Relaxed structures: La5Y3S8

One point defect at a time was put into La5Y3S8: Y vacancy; La vacancy (site 1 of 3); Y-on-La antisite (site 1 of 3). The perfect cell has 32 atoms. Its lattice was held, and the atoms relaxed.

La5Y3S8 (R-3m), relaxed in PBEsol:
{"group": "R-3m", "cell": {"a": 7.988, "c": 19.873}, "sites": [["La", "3a", 0, 0, 0], ["La", "3b", 0, 0, 0.5], ["La", "9d", 0, 0.5, 0.5], ["S", "6c", 0, 0, 0.2565], ["S", "18h", 0.0092, 0.5046, 0.2547], ["Y", "9e", 0, 0.5, 0]]}

A neutral Y vacancy in La5Y3S8 (R-3m), 32-atom cell, relaxed in r2SCAN:
{"group": "C2/m", "cell": {"a": 14.018, "b": 8.094, "c": 14.233, "beta": 109.17}, "sites": [["La", "2a", 0, 0, 0], ["La", "2d", 0, 0.5, 0.5], ["La", "4i", 0.2467, 0, 0.2431], ["La", "4i", 0.2491, 0, 0.7483], ["La", "8j", 0, 0.2487, 0.7487], ["S", "4i", 0.1274, 0.5, 0.8854], ["S", "4i", 0.132, 0, 0.3822], ["S", "4i", 0.1321, 0.5, 0.3827], ["S", "4i", 0.1321, 0, 0.8816], ["S", "8j", 0.1242, 0.2595, 0.1175], ["S", "8j", 0.1295, 0.252, 0.6217], ["Y", "2b", 0, 0.5, 0], ["Y", "4e", 0.25, 0.25, 0], ["Y", "4f", 0.25, 0.25, 0.5]]}

A neutral Y vacancy in La5Y3S8 (R-3m), 32-atom cell, relaxed in PBEsol:
{"group": "C2/m", "cell": {"a": 13.836, "b": 7.988, "c": 14.029, "beta": 109.19}, "sites": [["La", "2a", 0, 0, 0], ["La", "2d", 0, 0.5, 0.5], ["La", "4i", 0.2472, 0, 0.2438], ["La", "4i", 0.2493, 0, 0.7485], ["La", "8j", 0, 0.2492, 0.2512], ["S", "4i", 0.1273, 0.5, 0.8848], ["S", "4i", 0.1309, 0, 0.3822], ["S", "4i", 0.1316, 0, 0.8811], ["S", "4i", 0.1317, 0.5, 0.3823], ["S", "8j", 0.1242, 0.2588, 0.1179], ["S", "8j", 0.1286, 0.2506, 0.6213], ["Y", "2b", 0, 0.5, 0], ["Y", "4e", 0.25, 0.25, 0], ["Y", "4f", 0.25, 0.25, 0.5]]}

A neutral La vacancy (site 1 of 3) in La5Y3S8 (R-3m), 32-atom cell, relaxed in r2SCAN:
{"group": "R-3m", "cell": {"a": 8.094, "c": 40.331}, "sites": [["La", "3b", 0, 0, 0.5], ["La", "6c", 0, 0, 0.2498], ["La", "18h", 0.0005, 0.5003, 0.7493], ["S", "6c", 0, 0, 0.1281], ["S", "6c", 0, 0, 0.3713], ["S", "18h", 0.0069, 0.5034, 0.372], ["S", "18h", 0.0089, 0.5044, 0.8729], ["Y", "9d", 0, 0.5, 0.5], ["Y", "9e", 0, 0.5, 0]]}

A neutral La vacancy (site 1 of 3) in La5Y3S8 (R-3m), 32-atom cell, relaxed in PBEsol:
{"group": "R-3m", "cell": {"a": 7.988, "c": 39.746}, "sites": [["La", "3b", 0, 0, 0.5], ["La", "6c", 0, 0, 0.2501], ["La", "18h", 0.0008, 0.5004, 0.7493], ["S", "6c", 0, 0, 0.1278], ["S", "6c", 0, 0, 0.3716], ["S", "18h", 0.004, 0.502, 0.3719], ["S", "18h", 0.0084, 0.5042, 0.8731], ["Y", "9d", 0, 0.5, 0.5], ["Y", "9e", 0, 0.5, 0]]}

A neutral Y-on-La antisite (site 1 of 3) in La5Y3S8 (R-3m), 32-atom cell, relaxed in r2SCAN:
{"group": "R-3m", "cell": {"a": 8.094, "c": 40.331}, "sites": [["La", "3b", 0, 0, 0.5], ["La", "6c", 0, 0, 0.2514], ["La", "18h", 0.0015, 0.5007, 0.2502], ["S", "6c", 0, 0, 0.1283], ["S", "6c", 0, 0, 0.3712], ["S", "18h", 0.0016, 0.5008, 0.6288], ["S", "18h", 0.0115, 0.5058, 0.8728], ["Y", "3a", 0, 0, 0], ["Y", "9d", 0, 0.5, 0.5], ["Y", "9e", 0, 0.5, 0]]}

A neutral Y-on-La antisite (site 1 of 3) in La5Y3S8 (R-3m), 32-atom cell, relaxed in PBEsol:
{"group": "R-3m", "cell": {"a": 7.988, "c": 39.746}, "sites": [["La", "3b", 0, 0, 0.5], ["La", "6c", 0, 0, 0.2514], ["La", "18h", 0.0006, 0.5003, 0.2502], ["S", "6c", 0, 0, 0.1281], ["S", "6c", 0, 0, 0.3715], ["S", "18h", 0.0016, 0.5008, 0.6286], ["S", "18h", 0.0108, 0.5054, 0.873], ["Y", "3a", 0, 0, 0], ["Y", "9d", 0, 0.5, 0.5], ["Y", "9e", 0, 0.5, 0]]}
